Relaxed structures: MgTiO3

In MgTiO3, every Ti atom was replaced by Zr or Hf. Each began in the structure of MgTiO3, and the atoms and the lattice relaxed within its symmetry.

MgTiO3 (P4mm), unstable to distortion according to a learned potential, relaxed in SCAN (VASP):
{"group": "P4mm", "cell": {"a": 3.691, "c": 4.497}, "sites": [["Mg", "1b", 0.5, 0.5, 0.7855], ["O", "1a", 0, 0, 0.4998], ["O", "2c", 0, 0.5, 0.9797], ["Ti", "1a", 0, 0, 0.1153]]}

MgZrO3 (P4mm), unstable to distortion according to a learned potential, relaxed in SCAN (VASP):
{"group": "P4mm", "cell": {"a": 3.919, "c": 4.559}, "sites": [["Mg", "1b", 0.5, 0.5, 0.794], ["O", "1a", 0, 0, 0.5244], ["O", "2c", 0, 0.5, 0.9667], ["Zr", "1a", 0, 0, 0.1081]]}

MgHfO3 (P4mm), unstable to distortion according to a learned potential, relaxed in SCAN (VASP):
{"group": "P4mm", "cell": {"a": 3.923, "c": 4.355}, "sites": [["Hf", "1a", 0, 0, 0.0952], ["Mg", "1b", 0.5, 0.5, 0.7894], ["O", "1a", 0, 0, 0.5296], ["O", "2c", 0, 0.5, 0.9729]]}

MgHfO3 (P4mm), held on the lattice of MgTiO3, relaxed in SCAN (VASP):
{"group": "P4mm", "cell": {"a": 3.692, "c": 4.496}, "sites": [["Hf", "1a", 0, 0, 0.122], ["Mg", "1b", 0.5, 0.5, 0.7603], ["O", "1a", 0, 0, 0.5419], ["O", "2c", 0, 0.5, 0.9679]]}
